Relaxed structures: KRbAu2O4

Biaxial strain was applied to KRbAu2O4 in the (001) plane. Positive strain is tensile. Indices refer to the conventional cell of the ordered crystal (Amm2). The atoms and the rest of the lattice relaxed, so that the only stress is the imposed one.

KRbAu2O4 (Amm2), relaxed in PBEsol (GPAW) (doubtful):
{"group": "Amm2", "cell": {"a": 6.07, "b": 4.51, "c": 12.032}, "sites": [["Au", "2a", 0, 0, 0.9971], ["Au", "2b", 0.5, 0, 0.0027], ["K", "2a", 0, 0, 0.7026], ["O", "4c", 0.2437, 0, 0.1115], ["O", "4c", 0.2544, 0, 0.8882], ["Rb", "2b", 0.5, 0, 0.2982]]}

KRbAu2O4 (Amm2), -1% biaxial strain in the (001) plane, relaxed in PBEsol (GPAW) (doubtful):
{"group": "Amm2", "cell": {"a": 6.009, "b": 4.464, "c": 12.126}, "sites": [["Au", "2a", 0, 0, 0.9972], ["Au", "2b", 0.5, 0, 0.0027], ["K", "2a", 0, 0, 0.7028], ["O", "4c", 0.2437, 0, 0.1117], ["O", "4c", 0.2543, 0, 0.8881], ["Rb", "2b", 0.5, 0, 0.2976]]}

KRbAu2O4 (Amm2), -2% biaxial strain in the (001) plane, relaxed in PBEsol (GPAW) (doubtful):
{"group": "Amm2", "cell": {"a": 5.948, "b": 4.419, "c": 12.224}, "sites": [["Au", "2a", 0, 0, 0.9973], ["Au", "2b", 0.5, 0, 0.0027], ["K", "2a", 0, 0, 0.7029], ["O", "4c", 0.2438, 0, 0.1119], ["O", "4c", 0.2542, 0, 0.8881], ["Rb", "2b", 0.5, 0, 0.2971]]}

KRbAu2O4 (Amm2), -3% biaxial strain in the (001) plane, relaxed in PBEsol (GPAW) (doubtful):
{"group": "Amm2", "cell": {"a": 5.888, "b": 4.374, "c": 12.325}, "sites": [["Au", "2a", 0, 0, 0.9975], ["Au", "2b", 0.5, 0, 0.0027], ["K", "2a", 0, 0, 0.7031], ["O", "4c", 0.2439, 0, 0.1121], ["O", "4c", 0.254, 0, 0.888], ["Rb", "2b", 0.5, 0, 0.2965]]}

KRbAu2O4 (Amm2), -3% biaxial strain in the (001) plane, other dimensions held, relaxed in PBEsol (GPAW) (doubtful):
{"group": "Amm2", "cell": {"a": 5.888, "b": 4.374, "c": 12.032}, "sites": [["Au", "2a", 0, 0, 0.997], ["Au", "2b", 0.5, 0, 0.003], ["K", "2a", 0, 0, 0.7027], ["O", "4c", 0.2432, 0, 0.1141], ["O", "4c", 0.2545, 0, 0.8857], ["Rb", "2b", 0.5, 0, 0.2977]]}
